Relaxed structures: Ba3RuN3

One point defect at a time was put into Ba3RuN3: N vacancy; Ru vacancy; N interstitial. The perfect cell has 28 atoms. Its lattice was held, and the atoms relaxed.

Ba3RuN3 (P63/m), relaxed in r2SCAN:
{"group": "P6_3/m", "cell": {"a": 8.225, "c": 5.511}, "sites": [["Ba", "6h", 0.0931, 0.7298, 0.75], ["N", "6h", 0.1215, 0.6882, 0.25], ["Ru", "2c", "1/3", "2/3", 0.25]]}

Ba3RuN3 (P63/m), relaxed in PBEsol:
{"group": "P6_3/m", "cell": {"a": 8.076, "c": 5.468}, "sites": [["Ba", "6h", 0.0962, 0.364, 0.25], ["N", "6h", 0.1169, 0.4307, 0.75], ["Ru", "2d", "1/3", "2/3", 0.75]]}

A neutral N vacancy in Ba3RuN3 (P63/m), 28-atom cell, relaxed in r2SCAN:
27
Lattice="8.2254 0 0 -4.1127 7.1234 0 0 0 11.0214" pbc="T T T"
Ba 2.636 0.641 1.378
Ba 6.377 1.795 1.378
N 0.68 2.999 1.378
Ba 3.319 4.462 1.378
Ru 0.237 4.723 1.378
N 0.982 6.334 1.378
N 3.047 0.891 4.113
N 5.955 2.232 4.097
Ru 4.128 2.379 4.089
N 3.316 4.041 4.134
Ba 0.735 2.553 4.166
Ba -2.178 5.207 4.235
Ba 1.55 6.44 4.193
Ba 2.609 0.678 6.888
Ba 6.313 1.993 6.888
N 0.72 3.121 6.888
Ba 3.459 4.567 6.888
Ru 0.015 4.783 6.888
N -1.926 4.889 6.888
N 0.91 6.37 6.888
Ba -2.178 5.207 9.542
Ba 0.735 2.553 9.611
N 3.316 4.041 9.642
Ba 1.55 6.44 9.584
N 3.047 0.891 9.664
N 5.955 2.232 9.68
Ru 4.128 2.379 9.688

A neutral N vacancy in Ba3RuN3 (P63/m), 28-atom cell, relaxed in PBEsol:
27
Lattice="8.0755 0 0 -4.0378 6.9936 0 0 0 10.9359" pbc="T T T"
Ba 2.569 0.638 1.367
Ba 6.233 1.761 1.367
N 0.664 2.915 1.367
Ba 3.248 4.384 1.367
Ru 0.207 4.638 1.367
N 0.972 6.244 1.367
N 2.988 0.842 4.079
N 5.874 2.196 4.074
Ru 4.05 2.337 4.059
Ba 0.7 2.519 4.139
N 3.248 3.992 4.096
Ba -2.123 5.123 4.184
Ba 1.511 6.307 4.158
Ba 2.565 0.695 6.835
Ba 6.199 1.922 6.835
N 0.763 3.046 6.835
Ba 3.388 4.478 6.835
Ru 0.002 4.698 6.835
N -1.893 4.786 6.835
N 0.943 6.27 6.835
Ba 0.7 2.519 9.531
Ba -2.123 5.123 9.486
Ba 1.511 6.307 9.512
N 2.988 0.842 9.591
N 5.874 2.196 9.596
Ru 4.05 2.337 9.611
N 3.248 3.992 9.574

A neutral Ru vacancy in Ba3RuN3 (P63/m), 28-atom cell, relaxed in r2SCAN:
{"group": "P-6", "cell": {"a": 8.225, "c": 11.021}, "sites": [["Ba", "3j", 0.047, 0.3877, 0], ["Ba", "3k", 0.0247, 0.4213, 0.5], ["Ba", "6l", 0.3202, 0.2513, 0.2289], ["N", "3j", 0.322, 0.2794, 0], ["N", "3k", 0.2253, 0.2084, 0.5], ["N", "6l", 0.1055, 0.4533, 0.2536], ["Ru", "1b", 0, 0, 0.5], ["Ru", "2h", "1/3", "2/3", 0.2594]]}

A neutral Ru vacancy in Ba3RuN3 (P63/m), 28-atom cell, relaxed in PBEsol:
{"group": "P-6", "cell": {"a": 8.076, "c": 10.936}, "sites": [["Ba", "3j", 0.0465, 0.3876, 0], ["Ba", "3k", 0.0251, 0.4245, 0.5], ["Ba", "6l", 0.3197, 0.2481, 0.2302], ["N", "3j", 0.3231, 0.2819, 0], ["N", "3k", 0.2303, 0.2122, 0.5], ["N", "6l", 0.1016, 0.4501, 0.2532], ["Ru", "1b", 0, 0, 0.5], ["Ru", "2h", "1/3", "2/3", 0.259]]}

A neutral N interstitial in Ba3RuN3 (P63/m), 28-atom cell, relaxed in r2SCAN:
{"group": "P-3", "cell": {"a": 8.225, "c": 11.021}, "sites": [["Ba", "6g", 0.091, 0.7263, 0.3761], ["Ba", "6g", 0.0911, 0.7553, 0.8843], ["N", "1a", 0, 0, 0], ["N", "6g", 0.1203, 0.681, 0.1294], ["N", "6g", 0.1265, 0.6949, 0.6239], ["Ru", "2d", "1/3", "2/3", 0.1295], ["Ru", "2d", "1/3", "2/3", 0.6227]]}

A neutral N interstitial in Ba3RuN3 (P63/m), 28-atom cell, relaxed in PBEsol:
{"group": "P-3", "cell": {"a": 8.076, "c": 10.936}, "sites": [["Ba", "6g", 0.0935, 0.7282, 0.3755], ["Ba", "6g", 0.0937, 0.7556, 0.8847], ["N", "1a", 0, 0, 0], ["N", "6g", 0.1146, 0.6769, 0.1289], ["N", "6g", 0.1228, 0.6947, 0.6241], ["Ru", "2d", "1/3", "2/3", 0.1295], ["Ru", "2d", "1/3", "2/3", 0.622]]}
